Relaxed structures from a DFT study of In on Si's site in Si3N4 (P63/m)

They can include metastable forms and reference structures, such as a clean host or a free molecule. Learned potentials proposed many of the starting structures, and made any amorphous part.

A periodic cell (InN48Si35, charge -1), relaxed in r2SCAN:
84
Lattice="3.8028 -6.5866 5.8122 -7.6055 0 5.8122 -3.8028 -6.5866 -5.8122" pbc="T T T"
N -2.792 -8.749 -2.175
N -2.396 -4.578 -2.188
N -6.281 -6.441 -2.137
Si -4.023 -3.954 -2.12
N -1.161 -11.068 -0.981
Si -3.581 -9.286 -0.724
N -5.166 -8.567 -0.717
N -8.984 -6.813 -0.746
N -1.473 -6.751 -0.74
Si -6.199 -5.45 -0.718
Si -1.582 -5.032 -0.731
N -4.775 -4.467 -0.654
N -1.377 -1.954 -0.742
In -0.3 -10.489 0.728
N -7.596 -8.781 0.712
N -2.752 -8.785 0.729
N 0.033 -8.505 0.741
Si -6.006 -8.11 0.733
Si -8.973 -7.727 0.727
Si -1.399 -7.66 0.732
N -6.194 -6.391 0.744
N -2.386 -4.569 0.739
N -3.797 -2.2 0.726
Si -2.208 -1.512 0.721
Si -3.987 -3.919 0.755
Si -2.49 -12.059 2.231
Si -5.425 -11.664 2.172
N -3.847 -10.993 2.157
Si -3.587 -9.285 2.182
N -5.174 -8.564 2.184
N -8.976 -6.81 2.202
N -1.49 -6.753 2.204
Si -6.196 -5.442 2.19
Si 1.403 -5.412 2.17
Si -9.14 -5.079 2.183
Si -1.578 -5.037 2.195
N -7.551 -4.393 2.226
N -4.789 -4.436 2.187
N 0.017 -4.375 2.189
Si -7.384 -2.679 2.182
Si 0.22 -2.658 2.18
N -1.369 -1.961 2.179
N -1.155 -11.085 2.433
N -6.225 -11.212 3.632
Si -7.824 -10.516 3.579
N -2.792 -8.757 3.629
N -0.023 -8.818 3.639
Si -6.007 -8.116 3.647
Si 1.565 -8.137 3.601
Si -1.388 -7.747 3.624
N -6.184 -6.387 3.644
N 1.301 -6.431 3.574
N -2.418 -4.59 3.643
Si -4.003 -3.913 3.622
N -6.577 -2.167 3.631
N -3.797 -2.215 3.604
Si -2.212 -1.546 3.644
Si -5.166 -1.165 3.625
N -7.6 -8.795 3.651
Si -8.982 -7.746 3.65
N -3.75 -10.981 5.037
Si 1.316 -5.472 5.027
Si -5.34 -11.672 5.077
Si -3.583 -9.269 5.081
N -5.156 -8.551 5.092
N -1.417 -6.802 5.084
Si -6.203 -5.405 5.075
Si -1.614 -5.077 5.09
N -7.59 -4.374 5.095
N -4.819 -4.376 5.052
N -0.04 -4.406 5.094
Si -7.391 -2.654 5.081
N -6.04 -11.268 6.536
N -2.772 -8.779 6.537
Si -5.981 -8.029 6.535
Si -1.379 -7.753 6.533
N 1.392 -6.377 6.534
N -6.09 -6.307 6.522
N -2.457 -4.641 6.53
Si -4.017 -3.904 6.503
N -6.587 -2.149 6.537
N -4.812 -4.387 7.936
N -5.154 -8.547 7.981
N -1.408 -6.801 7.982

A periodic cell (InN48Si35, charge +1), relaxed in r2SCAN:
84
Lattice="3.8028 -6.5866 5.8122 -7.6055 0 5.8122 -3.8028 -6.5866 -5.8122" pbc="T T T"
N -2.805 -8.748 -2.171
N -2.402 -4.574 -2.181
N -6.302 -6.438 -2.136
Si -4.032 -3.966 -2.118
N -1.161 -11.086 -0.979
Si -3.599 -9.275 -0.721
N -5.183 -8.562 -0.715
N -8.992 -6.808 -0.744
N -1.473 -6.747 -0.736
Si -6.202 -5.45 -0.719
Si -1.596 -5.028 -0.723
N -4.786 -4.464 -0.655
N -1.392 -1.952 -0.743
In -0.308 -10.52 0.73
N -7.609 -8.776 0.726
N -2.763 -8.781 0.73
N 0.019 -8.513 0.738
Si -6.017 -8.102 0.733
Si -8.989 -7.725 0.729
Si -1.435 -7.645 0.735
N -6.217 -6.382 0.746
N -2.396 -4.566 0.742
N -3.81 -2.199 0.713
Si -2.215 -1.507 0.721
Si -3.997 -3.923 0.755
Si -2.502 -12.066 2.229
N -3.858 -10.985 2.16
Si -3.603 -9.268 2.182
N -5.192 -8.558 2.185
N -8.988 -6.807 2.204
N -1.483 -6.748 2.202
Si -6.196 -5.44 2.195
Si 1.392 -5.407 2.174
Si -9.144 -5.078 2.199
Si -1.59 -5.03 2.197
N -7.557 -4.387 2.244
N -4.799 -4.432 2.188
N 0.007 -4.367 2.187
Si -7.392 -2.668 2.186
Si 0.206 -2.645 2.181
N -1.383 -1.959 2.179
N -1.156 -11.102 2.433
N -6.228 -11.203 3.629
Si -7.829 -10.529 3.581
N -0.035 -8.818 3.61
N -2.805 -8.749 3.625
Si -6.01 -8.104 3.649
Si 1.563 -8.128 3.603
Si -1.406 -7.738 3.624
N -6.197 -6.383 3.648
N 1.285 -6.428 3.574
N -2.426 -4.585 3.643
Si -4.012 -3.916 3.622
N -6.591 -2.156 3.632
N -3.812 -2.211 3.597
Si -2.221 -1.541 3.642
Si -5.182 -1.158 3.619
N -7.615 -8.791 3.687
Si -9.01 -7.738 3.655
N -3.755 -10.974 5.023
Si 1.301 -5.479 5.031
Si -5.341 -11.67 5.063
Si -3.589 -9.256 5.077
N -5.173 -8.558 5.092
N -1.424 -6.798 5.083
Si -6.207 -5.399 5.076
Si -1.628 -5.074 5.089
N -7.599 -4.366 5.095
N -4.83 -4.368 5.055
N -0.048 -4.4 5.1
Si -7.403 -2.636 5.082
N -6.02 -11.25 6.537
N -2.787 -8.777 6.537
Si -5.969 -8.017 6.534
Si -1.394 -7.747 6.529
N 1.372 -6.376 6.535
N -6.104 -6.304 6.524
N -2.467 -4.632 6.529
Si -4.028 -3.904 6.505
N -6.6 -2.141 6.537
N -4.824 -4.38 7.941
N -5.171 -8.551 7.979
N -1.417 -6.798 7.977
Si -1.639 -5.08 7.977

A periodic cell (InN48Si35, atomic moments summing to 0.7 μB), relaxed in r2SCAN:
84
Lattice="3.8028 -6.5866 5.8122 -7.6055 0 5.8122 -3.8028 -6.5866 -5.8122" pbc="T T T"
N -2.792 -8.747 -2.174
N -2.391 -4.587 -2.184
N -6.271 -6.442 -2.131
Si -4.017 -3.97 -2.119
N -1.17 -11.074 -0.991
Si -3.588 -9.288 -0.728
N -5.168 -8.571 -0.714
N -8.976 -6.817 -0.741
N -1.451 -6.751 -0.734
Si -6.196 -5.456 -0.712
Si -1.572 -5.022 -0.728
N -4.776 -4.461 -0.657
N -1.377 -1.958 -0.744
In -0.291 -10.559 0.728
N -7.591 -8.781 0.739
N -2.755 -8.789 0.73
N 0.039 -8.513 0.73
Si -6 -8.111 0.736
Si -8.97 -7.73 0.729
Si -1.449 -7.643 0.731
N -6.183 -6.393 0.748
N -2.385 -4.577 0.738
N -3.793 -2.2 0.7
Si -2.204 -1.508 0.72
Si -3.983 -3.92 0.753
Si -2.499 -12.07 2.235
Si -5.423 -11.67 2.172
N -3.846 -10.995 2.161
Si -3.59 -9.292 2.186
N -5.173 -8.567 2.19
N -8.966 -6.815 2.207
N -1.461 -6.755 2.197
Si -6.186 -5.441 2.19
Si 1.399 -5.403 2.172
Si -9.121 -5.083 2.191
Si -1.571 -5.028 2.195
N -7.54 -4.392 2.228
N -4.784 -4.432 2.186
N 0.02 -4.368 2.187
Si -7.369 -2.683 2.183
Si 0.218 -2.651 2.178
N -1.372 -1.963 2.177
N -1.163 -11.09 2.445
N -6.22 -11.213 3.635
Si -7.817 -10.534 3.58
N -2.792 -8.755 3.629
N -0.017 -8.816 3.567
Si -5.991 -8.104 3.648
Si 1.585 -8.126 3.604
Si -1.397 -7.743 3.624
N -6.174 -6.385 3.646
N 1.31 -6.429 3.569
N -2.417 -4.602 3.639
Si -3.998 -3.913 3.622
N -6.577 -2.162 3.632
N -3.794 -2.215 3.606
Si -2.209 -1.546 3.645
Si -5.162 -1.163 3.625
N -7.597 -8.793 3.722
Si -8.994 -7.743 3.651
N -3.742 -10.983 5.042
Si 1.305 -5.478 5.028
Si -5.326 -11.678 5.073
Si -3.569 -9.276 5.085
N -5.149 -8.551 5.092
N -1.41 -6.806 5.079
Si -6.199 -5.394 5.07
Si -1.613 -5.08 5.09
N -7.584 -4.368 5.096
N -4.813 -4.375 5.056
N -0.041 -4.405 5.092
Si -7.386 -2.649 5.083
N -6.006 -11.264 6.54
N -2.769 -8.774 6.538
Si -5.918 -8.004 6.534
Si -1.375 -7.75 6.533
N 1.394 -6.376 6.534
N -6.098 -6.304 6.521
N -2.453 -4.646 6.53
Si -4.008 -3.905 6.506
N -6.585 -2.145 6.538
N -4.811 -4.384 7.938
N -5.151 -8.55 7.981
N -1.405 -6.805 7.981

A periodic cell (InN48Si35, charge -3), relaxed in r2SCAN:
84
Lattice="3.8028 -6.5866 5.8122 -7.6055 0 5.8122 -3.8028 -6.5866 -5.8122" pbc="T T T"
N -2.804 -8.726 -2.188
N -6.294 -6.417 -2.16
N -2.387 -4.576 -2.208
N -1.15 -11.077 -0.836
Si -3.597 -9.239 -0.723
N -5.197 -8.539 -0.733
N -8.943 -6.765 -0.732
N -1.458 -6.769 -0.736
Si -6.167 -5.427 -0.743
Si -1.596 -5.058 -0.746
N -4.747 -4.454 -0.717
N -1.391 -1.974 -0.73
In -0.103 -12.378 0.731
N -7.609 -8.761 0.714
N -2.83 -8.707 0.719
N 0.009 -8.658 0.738
Si -6.021 -8.088 0.728
Si -1.339 -7.766 0.726
Si -8.994 -7.705 0.733
N -6.174 -6.363 0.731
N -2.393 -4.581 0.724
Si -3.981 -3.909 0.713
N -3.804 -2.192 0.73
Si -2.22 -1.475 0.719
Si -2.519 -11.984 2.217
Si -5.451 -11.633 2.198
N -3.883 -10.941 2.177
Si -3.599 -9.239 2.166
N -5.197 -8.54 2.181
N -8.929 -6.771 2.2
N -1.471 -6.767 2.183
Si -6.178 -5.426 2.19
Si 1.402 -5.43 2.177
Si -1.588 -5.063 2.178
Si -9.092 -5.007 2.168
N -4.775 -4.422 2.168
N 0.004 -4.387 2.189
Si 0.212 -2.674 2.177
Si -7.379 -2.635 2.192
N -1.396 -1.987 2.174
N -1.139 -11.08 2.3
N -7.499 -4.351 2.252
Si -0.224 -10.529 3.557
N -7.613 -8.785 3.635
N -2.797 -8.724 3.617
Si 1.559 -8.123 3.613
Si -8.975 -7.73 3.646
Si -1.378 -7.735 3.609
N -6.169 -6.378 3.64
N 1.281 -6.416 3.601
N -2.438 -4.599 3.63
Si -4.013 -3.902 3.622
N -3.817 -2.197 3.607
Si -2.231 -1.523 3.627
Si -5.173 -1.127 3.643
N -6.224 -11.185 3.67
Si -7.849 -10.514 3.718
N -0.023 -8.801 3.655
Si -6.023 -8.116 3.654
N -6.579 -2.139 3.658
N -3.695 -10.94 5.022
Si 1.279 -5.407 5.039
Si -5.291 -11.588 5.105
Si -3.575 -9.226 5.078
N -5.148 -8.531 5.083
N -1.446 -6.781 5.076
Si -6.209 -5.424 5.094
Si -1.637 -5.058 5.09
N -7.601 -4.387 5.09
N -4.822 -4.379 5.066
N -0.08 -4.353 5.071
Si -7.396 -2.67 5.095
N -5.941 -11.082 6.544
N -2.766 -8.744 6.542
Si -6.069 -8.132 6.541
Si -1.365 -7.72 6.536
N 1.157 -6.364 6.537
N -6.1 -6.339 6.532
N -2.473 -4.619 6.541
Si -4.044 -3.886 6.548
N -6.524 -2.262 6.543
N -5.144 -8.515 8.004
N -1.444 -6.776 7.997
N -4.81 -4.398 8.001

A periodic cell (InN48Si35, charge -2, atomic moments summing to 0.6 μB), relaxed in r2SCAN:
84
Lattice="3.8028 -6.5866 5.8122 -7.6055 0 5.8122 -3.8028 -6.5866 -5.8122" pbc="T T T"
N -2.801 -8.739 -2.18
N -2.379 -4.576 -2.201
N -6.31 -6.419 -2.145
N -1.141 -11.098 -0.86
Si -3.597 -9.245 -0.716
N -5.192 -8.543 -0.73
N -8.98 -6.773 -0.73
N -1.453 -6.768 -0.733
Si -6.171 -5.43 -0.729
Si -1.589 -5.057 -0.735
N -4.749 -4.459 -0.71
N -1.378 -1.936 -0.728
In -0.159 -12.142 0.721
N -7.604 -8.768 0.712
N -2.822 -8.719 0.723
N 0.006 -8.678 0.738
Si -6.014 -8.093 0.731
Si -1.336 -7.771 0.727
Si -8.972 -7.714 0.733
N -6.185 -6.369 0.737
N -2.39 -4.57 0.728
Si -3.984 -3.916 0.72
N -3.814 -2.194 0.731
Si -2.237 -1.505 0.72
Si -2.528 -11.998 2.238
Si -5.448 -11.637 2.19
N -3.877 -10.948 2.175
Si -3.598 -9.24 2.167
N -5.194 -8.546 2.184
N -8.973 -6.777 2.198
N -1.463 -6.77 2.184
Si -6.174 -5.43 2.193
Si 1.395 -5.429 2.165
Si -1.585 -5.065 2.18
Si -9.082 -5.02 2.185
N -7.501 -4.357 2.245
N -4.775 -4.426 2.171
N 0.005 -4.378 2.183
Si 0.212 -2.666 2.182
Si -7.384 -2.639 2.187
N -1.38 -1.946 2.172
N -1.123 -11.113 2.323
Si -0.212 -10.53 3.585
N -7.614 -8.783 3.628
N -2.789 -8.735 3.618
Si 1.56 -8.122 3.605
Si -1.374 -7.739 3.61
N -6.177 -6.38 3.64
N 1.275 -6.418 3.587
N -2.435 -4.597 3.631
Si -4.012 -3.904 3.624
N -3.813 -2.199 3.608
N -6.582 -2.14 3.649
Si -2.23 -1.522 3.635
Si -5.175 -1.135 3.637
N -6.225 -11.189 3.663
Si -7.844 -10.507 3.688
N -0.019 -8.807 3.66
Si -6.023 -8.115 3.653
Si -8.983 -7.735 3.652
N -3.7 -10.944 5.028
Si 1.27 -5.42 5.018
Si -5.283 -11.602 5.086
Si -3.579 -9.227 5.075
N -5.156 -8.544 5.082
N -1.428 -6.784 5.08
Si -6.211 -5.423 5.092
Si -1.636 -5.063 5.088
N -7.597 -4.377 5.095
N -4.827 -4.375 5.066
N -0.075 -4.363 5.078
Si -7.397 -2.66 5.09
N -5.94 -11.123 6.543
N -2.774 -8.747 6.539
Si -6.074 -8.132 6.538
Si -1.381 -7.728 6.534
N 1.269 -6.366 6.537
N -6.11 -6.343 6.527
N -2.472 -4.625 6.538
Si -4.039 -3.894 6.54
N -6.566 -2.179 6.543
N -5.151 -8.529 7.999
N -1.426 -6.778 7.991
N -4.818 -4.391 7.989

A periodic cell (InN96Si71, charge -1), relaxed in r2SCAN:
168
Lattice="0 13.1731 0 11.4083 6.5866 0 -3.8028 6.5866 -11.6244" pbc="T T T"
N -2.236 8.487 -10.899
N 1.026 10.987 -10.899
N 3.807 10.989 -10.895
Si -2.174 11.747 -10.902
Si 5.395 11.681 -10.898
Si 2.417 12.016 -10.9
N 5.192 13.401 -10.9
N -2.293 13.473 -10.903
N 1.332 15.125 -10.904
Si -0.224 15.872 -10.907
In 7.303 15.865 -10.898
N -2.787 17.621 -10.898
N 0.007 17.579 -10.9
N 4.847 17.568 -10.897
N 7.642 17.862 -10.894
Si 1.598 18.248 -10.893
Si -1.369 18.629 -10.897
Si 6.202 18.692 -10.894
N 1.421 19.972 -10.889
N 5.2 21.773 -10.891
Si 3.608 22.446 -10.887
N -1.355 11.229 -9.452
Si 2.174 14.685 -9.455
N 3.748 15.364 -9.455
N -1.368 6.367 -9.419
Si -1.542 8.095 -9.435
N 0.045 8.787 -9.396
Si 0.215 10.501 -9.441
N 6.228 11.23 -9.437
N 2.377 12.962 -9.448
Si 5.109 14.3 -9.388
Si -2.409 14.37 -9.446
N -1.024 15.403 -9.442
Si 4.017 17.071 -9.443
N 2.434 17.792 -9.444
N 6.129 19.602 -9.418
Si 1.406 20.916 -9.433
Si 6.016 21.318 -9.429
N 2.812 21.924 -9.441
N 7.61 21.986 -9.44
Si 7.816 23.703 -9.443
N 6.439 15.28 -9.173
Si -1.369 5.43 -7.977
N -2.412 8.563 -7.983
Si 3.592 9.256 -7.983
N 1.021 11.002 -7.987
N 3.789 10.964 -7.991
N 8.624 11.012 -7.984
Si 5.375 11.638 -7.975
Si -2.223 11.652 -8.012
Si 2.42 12.018 -7.991
N -2.403 13.385 -8.014
N 1.364 15.136 -7.994
Si -0.205 15.863 -7.998
N 0.016 17.57 -7.974
N 4.807 17.595 -7.988
N 7.592 17.555 -7.982
Si 1.606 18.242 -7.986
Si 6.213 18.609 -7.995
N 1.43 19.964 -7.982
N 5.189 21.767 -7.972
N 5.108 13.333 -7.94
Si 7.383 15.822 -7.916
N -1.381 11.206 -6.552
Si 2.22 14.692 -6.55
N -1.021 15.349 -6.566
Si 8.985 20.914 -6.558
N -1.4 6.385 -6.527
Si 1.382 7.741 -6.532
Si -1.59 8.111 -6.531
N 0.005 8.783 -6.523
N 2.787 8.755 -6.533
Si 0.205 10.501 -6.544
Si 7.817 10.505 -6.534
N 6.23 11.201 -6.529
N 2.385 12.968 -6.541
Si 5.182 14.318 -6.517
N 6.597 15.318 -6.457
N 3.81 15.371 -6.546
Si 4.016 17.086 -6.537
N 2.431 17.787 -6.529
N 6.192 19.557 -6.536
Si 6.019 21.283 -6.532
N 7.61 21.961 -6.537
N 0 4.388 -5.088
Si 1.591 5.064 -5.079
Si -1.378 5.434 -5.078
N 1.41 6.79 -5.081
N 5.18 8.56 -5.082
Si 3.594 9.26 -5.087
N 1.015 11.002 -5.091
N 3.798 10.975 -5.093
N 8.624 11.005 -5.082
Si 5.39 11.65 -5.076
Si 2.419 12.02 -5.092
N 5.204 13.37 -5.062
N 1.387 15.149 -5.105
N 8.994 15.149 -5.069
Si -0.202 15.842 -5.127
N 4.819 17.586 -5.084
N 7.603 17.56 -5.072
Si 9.193 18.239 -5.099
Si 6.221 18.604 -5.087
N 9.003 19.96 -5.114
Si 7.404 15.84 -5.042
N -1.012 15.324 -3.713
Si 8.983 20.907 -3.659
N 2.427 4.619 -3.626
N 6.187 6.382 -3.638
Si 1.382 7.74 -3.629
Si 6.016 8.105 -3.632
N 0.009 8.787 -3.628
N 2.781 8.765 -3.639
N 7.607 8.785 -3.637
Si 0.211 10.504 -3.637
Si 7.817 10.501 -3.63
N 6.23 11.197 -3.63
N 2.398 12.971 -3.644
N 9.999 12.97 -3.626
Si 5.185 14.326 -3.619
Si 2.213 14.697 -3.643
Si 9.828 14.696 -3.624
N 6.593 15.336 -3.603
N 3.808 15.369 -3.644
Si 4.012 17.087 -3.631
N 10.033 17.789 -3.645
Si -0.224 2.65 -2.254
N -0.01 4.383 -2.184
Si 1.583 5.067 -2.168
Si 6.223 5.431 -2.186
N 1.405 6.801 -2.171
N 5.163 8.548 -2.189
Si 3.595 9.277 -2.196
N 1.018 11.012 -2.187
N 3.816 10.984 -2.204
N 8.61 11.01 -2.18
Si 5.406 11.655 -2.174
Si 2.432 12.017 -2.195
Si 10.018 12.022 -2.168
N 5.23 13.376 -2.17
N 1.389 15.149 -2.191
N 8.994 15.181 -2.184
Si 7.396 15.842 -2.162
N 4.823 17.589 -2.186
N 7.591 17.55 -2.174
Si 9.177 18.225 -2.198
N 8.908 19.92 -2.237
N 10.241 8.695 -0.998
Si 8.911 7.712 -0.788
N 2.434 12.953 -0.752
N 3.849 15.374 -0.772
Si 4.018 3.914 -0.732
N 2.448 4.642 -0.727
N 6.18 6.376 -0.729
Si 1.394 7.783 -0.736
Si 5.976 8.099 -0.727
N 0.005 8.812 -0.728
N 2.779 8.816 -0.749
N 7.55 8.777 -0.725
Si 0.209 10.53 -0.728
Si 7.82 10.484 -0.725
N 6.236 11.205 -0.718
N 9.933 13.015 -0.745
Si 5.209 14.329 -0.722
Si 2.262 14.681 -0.739
Si 9.819 14.731 -0.73
N 6.615 15.336 -0.707
N 10.03 17.817 -0.736

A periodic cell (InN96Si71, atomic moments summing to 0.7 μB), relaxed in r2SCAN:
168
Lattice="0 13.1731 0 11.4083 6.5866 0 -3.8028 6.5866 -11.6244" pbc="T T T"
N -2.218 8.505 -10.899
N 1.029 10.988 -10.901
N 3.806 10.989 -10.9
Si 5.394 11.679 -10.902
Si -2.117 11.774 -10.901
Si 2.421 12.019 -10.903
N 5.19 13.4 -10.902
N -2.3 13.477 -10.906
N 1.33 15.124 -10.906
In 7.3 15.8 -10.898
Si -0.222 15.876 -10.907
N -2.788 17.624 -10.901
N 0.007 17.582 -10.899
N 4.842 17.565 -10.898
N 7.642 17.846 -10.897
Si 1.596 18.249 -10.895
Si -1.37 18.629 -10.898
Si 6.149 18.71 -10.895
N 1.422 19.973 -10.891
N 5.198 21.768 -10.894
Si 3.605 22.447 -10.891
N -1.351 11.23 -9.455
Si 2.167 14.683 -9.457
N 3.743 15.363 -9.458
N -1.37 6.368 -9.42
Si -1.534 8.093 -9.432
N 0.05 8.787 -9.396
Si 0.228 10.495 -9.443
N 6.225 11.228 -9.441
N 2.379 12.962 -9.45
Si 5.096 14.292 -9.388
Si -2.407 14.379 -9.444
N -1.024 15.405 -9.443
Si 4.007 17.065 -9.439
N 2.432 17.794 -9.445
N 6.141 19.6 -9.425
Si 1.41 20.913 -9.434
Si 6.018 21.329 -9.433
N 2.813 21.924 -9.444
N 7.611 21.989 -9.444
Si 7.815 23.71 -9.446
N 6.425 15.281 -9.174
N 7.593 17.558 -8.053
Si -1.371 5.43 -7.976
N -2.412 8.563 -7.984
Si 3.591 9.256 -7.986
N 1.019 11.003 -7.989
N 3.789 10.963 -7.994
N 8.623 11.013 -7.987
Si 5.375 11.636 -7.978
Si -2.21 11.665 -8.014
Si 2.422 12.019 -7.992
N -2.407 13.389 -8.017
N 1.363 15.135 -7.994
Si -0.204 15.865 -7.998
N 0.014 17.572 -7.969
N 4.801 17.597 -7.989
Si 1.604 18.243 -7.986
Si 6.199 18.611 -7.995
N 1.43 19.964 -7.983
N 5.188 21.759 -7.978
N 5.107 13.331 -7.941
Si 7.383 15.807 -7.923
N -1.386 11.204 -6.56
Si 2.22 14.693 -6.551
N -1.022 15.353 -6.565
Si 8.987 20.918 -6.557
N -1.4 6.384 -6.525
Si 1.383 7.742 -6.534
Si -1.587 8.108 -6.53
N 0.004 8.784 -6.526
N 2.786 8.756 -6.538
Si 0.206 10.501 -6.544
Si 7.817 10.506 -6.537
N 6.229 11.198 -6.532
N 2.386 12.969 -6.543
Si 5.18 14.318 -6.519
N 6.596 15.326 -6.463
N 3.811 15.372 -6.548
Si 4.01 17.085 -6.534
N 2.427 17.789 -6.528
N 6.197 19.555 -6.543
Si 6.02 21.285 -6.534
N 7.61 21.961 -6.542
N 0 4.389 -5.063
Si 1.592 5.069 -5.078
Si -1.381 5.433 -5.077
N 1.41 6.792 -5.081
N 5.179 8.557 -5.087
Si 3.593 9.261 -5.092
N 1.013 11.005 -5.094
N 3.799 10.976 -5.096
N 8.623 11.007 -5.083
Si 5.391 11.651 -5.08
Si 2.419 12.021 -5.093
N 5.208 13.372 -5.066
N 8.993 15.145 -5.07
N 1.385 15.151 -5.105
Si -0.202 15.841 -5.126
N 4.815 17.589 -5.085
N 7.602 17.562 -5.1
Si 9.195 18.241 -5.102
Si 6.218 18.605 -5.089
N 9.006 19.962 -5.115
Si 7.406 15.84 -5.045
N -1.011 15.332 -3.706
Si 8.981 20.911 -3.661
N 2.423 4.62 -3.622
N 6.19 6.382 -3.642
Si 1.384 7.747 -3.634
Si 6.015 8.106 -3.636
N 0.008 8.788 -3.628
N 2.782 8.768 -3.642
N 7.606 8.787 -3.638
Si 0.211 10.506 -3.641
Si 7.812 10.502 -3.635
N 6.229 11.198 -3.632
N 2.398 12.973 -3.646
N 10.004 12.968 -3.622
Si 5.186 14.326 -3.622
Si 2.215 14.697 -3.646
Si 9.829 14.697 -3.625
N 6.592 15.34 -3.607
N 3.808 15.37 -3.644
Si 4.012 17.085 -3.631
N 10.03 17.788 -3.649
Si -0.22 2.636 -2.248
Si 1.597 5.08 -2.168
Si 6.224 5.433 -2.189
N 1.407 6.805 -2.172
N 5.161 8.546 -2.193
Si 3.595 9.279 -2.199
N 1.016 11.015 -2.191
N 3.815 10.985 -2.203
N 8.607 11.012 -2.181
Si 5.405 11.657 -2.177
Si 2.432 12.019 -2.197
Si 10.006 12.025 -2.17
N 5.233 13.377 -2.173
N 1.392 15.152 -2.19
N 8.993 15.173 -2.183
Si 7.396 15.842 -2.166
N 7.591 17.549 -2.183
N 4.822 17.592 -2.187
Si 9.176 18.225 -2.202
N 8.908 19.921 -2.242
N -0.007 4.386 -2.116
N 10.228 8.696 -1
Si 8.899 7.704 -0.791
N 2.432 12.955 -0.752
N 3.853 15.374 -0.773
Si 4.03 3.909 -0.733
N 2.452 4.646 -0.724
N 6.182 6.376 -0.733
Si 1.396 7.794 -0.743
Si 5.97 8.097 -0.73
N 0.006 8.816 -0.729
N 2.781 8.819 -0.748
N 7.546 8.776 -0.725
Si 0.209 10.537 -0.731
Si 7.809 10.479 -0.733
N 6.235 11.207 -0.719
N 9.945 13.014 -0.74
Si 5.213 14.326 -0.724
Si 2.269 14.68 -0.742
Si 9.823 14.742 -0.73
N 6.615 15.338 -0.712
N 10.027 17.815 -0.74
